Relaxed structures: InSbSeTe2

Sheets with different numbers of (0001) layers were taken from layered InSbSeTe2, stacked as in the bulk. Indices refer to the conventional cell of the ordered crystal (R3m). Each sheet stands free in vacuum, and its atoms and in-plane lattice relaxed.

A sheet of InSbSeTe2 (R3m), 1 layer, relaxed in LDA (CP2K):
5
Lattice="4.1396 0 0 -2.0698 3.585 0 0 0 19.7849" pbc="T T F"
Te 2.07 1.195 6.54
In 0 2.39 8.04
Se 0 0 9.772
Sb 2.07 1.195 11.532
Te 0 2.39 13.265

A sheet of InSbSeTe2 (R3m), 2 layers, relaxed in LDA (CP2K):
10
Lattice="4.1536 0 0 -2.0768 3.5971 0 0 0 29.3627" pbc="T T F"
Te 2.077 1.199 6.523
In 0 2.398 8.017
Se 0 0 9.738
Sb 2.077 1.199 11.503
Te 0 2.398 13.237
Te 0 0 16.146
In 2.077 1.199 17.661
Se 0 2.398 19.372
Sb 0 0 21.134
Te 2.077 1.199 22.856

A sheet of InSbSeTe2 (R3m), 3 layers, relaxed in LDA (CP2K):
15
Lattice="4.1569 0 0 -2.0784 3.5999 0 0 0 38.9404" pbc="T T F"
Te 2.078 1.2 6.515
In 0 2.4 8.016
Se 0 0 9.729
Sb 2.078 1.2 11.498
Te 0 2.4 13.228
Te 0 0 16.121
In 2.078 1.2 17.64
Se 0 2.4 19.332
Sb 0 0 21.111
Te 2.078 1.2 22.838
Te 0 2.4 25.733
In 0 0 27.25
Se 2.078 1.2 28.952
Sb 0 2.4 30.716
Te 0 0 32.433
